Relaxed structures: RbEuS2O8

In RbEuS2O8, one O atom in 32 (site 2 of 4) was replaced by N or Br. All runs used one cell of 48 atoms, in which the atoms and the lattice relaxed.

RbEuS2O8 (C2/c), spin-polarized, relaxed in PBEsol:
{"group": "C2/c", "cell": {"a": 13.547, "b": 5.398, "c": 9.516, "beta": 102.3}, "sites": [["Eu", "4e", 0, 0.1769, 0.75], ["O", "8f", 0.0222, 0.1938, 0.4088], ["O", "8f", 0.1064, 0.4933, 0.6847], ["O", "8f", 0.1168, 0.277, 0.9707], ["O", "8f", 0.1443, 0.0626, 0.2024], ["Rb", "4d", 0.25, 0.25, 0.5], ["S", "8f", 0.0864, 0.263, 0.1121]]}

RbEuS2O8 (C2/c), spin-polarized, relaxed in HSE06:
{"group": "C2/c", "cell": {"a": 13.771, "b": 5.39, "c": 9.621, "beta": 102.32}, "sites": [["Eu", "4e", 0, 0.1727, 0.75], ["O", "8f", 0.0213, 0.1917, 0.4064], ["O", "8f", 0.1019, 0.4926, 0.6827], ["O", "8f", 0.112, 0.2793, 0.9726], ["O", "8f", 0.1417, 0.0677, 0.2006], ["Rb", "4d", 0.25, 0.25, 0.5], ["S", "8f", 0.0841, 0.2646, 0.112]]}

N substituting for O (site 2 of 4) in RbEuS2O8 (C2/c), 1 in 32, spin-polarized, relaxed in PBEsol:
48
Lattice="-6.788 2.7026 -0.0124 6.8078 8.1582 -0.0033 -4.7407 -2.7103 -9.3198" pbc="T T T"
Rb -1.347 1.393 -9.304
Rb -1.326 6.801 -9.241
O -6.508 1.225 -9.058
O 0.463 3.935 -9.059
O -5.207 -1.654 -8.485
O -5.205 3.785 -8.542
S -3.78 -1.281 -8.263
S -3.775 4.15 -8.318
O -3.669 0.029 -7.577
O -3.653 5.463 -7.641
O -3.191 3.062 -7.475
O -9.977 0.334 -7.434
Eu -5.255 1.773 -7.086
Eu 1.572 4.487 -6.984
O -7.288 3.068 -6.575
O -0.458 5.808 -6.539
O 0.004 2.758 -6.378
O -6.766 0.043 -6.349
S -6.667 4.136 -5.731
S 0.143 6.88 -5.685
O -5.238 3.744 -5.564
O 1.565 6.493 -5.467
O -4.076 1.209 -4.941
O -4.123 6.625 -4.915
Rb -2.331 4.139 -4.746
Rb -2.293 9.432 -4.695
O -0.567 1.501 -4.398
O -0.578 6.952 -4.382
O -6.21 1.721 -3.844
O 0.521 4.362 -3.802
S -4.781 1.377 -3.651
S 1.95 3.985 -3.597
O -4.73 5.363 -2.949
N 2.128 8.117 -2.941
O -4.164 2.404 -2.784
O 2.538 5.055 -2.735
Eu -6.347 3.732 -2.272
Eu 0.455 6.313 -2.296
O -1.6 5.072 -1.897
O 5.251 7.814 -1.888
O -1.047 8.121 -1.764
O -1.182 2.669 -1.712
S -0.917 9.429 -1.078
S -1.044 3.983 -1.038
O 0.52 9.807 -0.92
O 0.393 4.313 -0.807
O -5.118 4.211 -0.263
O 1.68 6.922 -0.306

Br substituting for O (site 2 of 4) in RbEuS2O8 (C2/c), 1 in 32, spin-polarized, relaxed in PBEsol:
48
Lattice="-7.0021 2.8987 -0.0122 6.7797 8.1293 -0.1071 -4.7511 -2.5545 -9.333" pbc="T T T"
Rb -1.427 1.552 -9.297
O 0.576 3.969 -9.186
O -6.756 1.403 -9.133
Rb -1.559 7.124 -9.07
O -5.407 4.005 -8.637
O -5.292 -1.533 -8.5
S -3.986 4.395 -8.385
S -3.887 -1.097 -8.265
O -3.896 5.713 -7.706
O -3.834 0.212 -7.57
O -3.39 3.319 -7.534
O -10.251 0.727 -7.447
Eu -5.439 1.997 -7.201
Eu 1.502 4.569 -7.054
O -7.519 3.265 -6.648
O -0.535 5.897 -6.6
O -6.84 0.165 -6.36
O -0.061 2.774 -6.445
S -6.908 4.346 -5.804
S 0.086 6.986 -5.772
O -5.467 3.988 -5.675
O 1.51 6.621 -5.589
O -4.124 1.684 -5.092
Rb -2.338 9.525 -4.953
Rb -2.495 4.428 -4.922
O -4.39 6.953 -4.928
O -0.561 1.472 -4.454
O -0.615 7.07 -4.458
O -6.274 1.855 -3.882
O 0.423 4.445 -3.89
S -4.815 1.881 -3.821
S 1.853 4.087 -3.634
O -4.321 2.985 -2.997
O -5.049 5.664 -2.987
Br 2.596 8.203 -2.799
O 2.388 5.152 -2.727
Eu -6.607 3.987 -2.265
Eu 0.225 6.297 -2.307
O -1.795 5.036 -1.984
O 5.341 7.669 -2.018
O -1.067 8.215 -1.86
O -1.354 2.637 -1.728
S -0.991 9.532 -1.182
S -1.256 3.968 -1.086
O 0.418 9.991 -1.026
O 0.175 4.319 -0.819
O 1.493 7.008 -0.35
O -5.42 4.483 -0.246

Br substituting for O (site 2 of 4) in RbEuS2O8 (C2/c), 1 in 32, spin-polarized, relaxed in HSE06:
48
Lattice="-7.1496 2.907 -0.0081 6.9244 8.1571 -0.0922 -4.8535 -2.5809 -9.4416" pbc="T T T"
Rb -1.454 1.531 -9.411
O 0.627 3.968 -9.312
O -6.806 1.383 -9.248
Rb -1.611 7.176 -9.126
O -5.509 3.99 -8.689
O -5.388 -1.558 -8.571
S -4.102 4.389 -8.469
S -3.998 -1.112 -8.354
O -4.016 5.699 -7.804
O -3.962 0.194 -7.681
O -3.496 3.332 -7.627
O -10.503 0.747 -7.53
Eu -5.55 1.987 -7.255
Eu 1.521 4.567 -7.138
O -7.647 3.275 -6.706
O -0.534 5.929 -6.642
O -0.034 2.749 -6.495
O -6.987 0.146 -6.418
S -7.041 4.338 -5.862
S 0.085 7.004 -5.824
O -5.616 3.976 -5.732
O 1.497 6.647 -5.652
O -4.228 1.677 -5.112
Rb -2.541 4.425 -4.971
O -4.552 6.969 -4.959
Rb -2.379 9.554 -5
O -0.538 1.446 -4.529
O -0.595 7.086 -4.514
O -6.341 1.806 -3.901
O 0.442 4.446 -3.91
S -4.901 1.864 -3.846
S 1.862 4.097 -3.674
O -4.431 2.975 -3.047
O -5.183 5.699 -3.02
O 2.395 5.159 -2.785
Br 2.692 8.257 -2.804
Eu -6.74 3.997 -2.292
Eu 0.239 6.318 -2.335
O -1.795 5.043 -1.975
O 5.489 7.659 -2.03
O -1.058 8.239 -1.844
O -1.331 2.668 -1.731
S -0.996 9.555 -1.186
S -1.239 3.987 -1.097
O 0.398 10.015 -1.031
O 0.178 4.351 -0.863
O 1.449 7.028 -0.326
O -5.594 4.495 -0.216
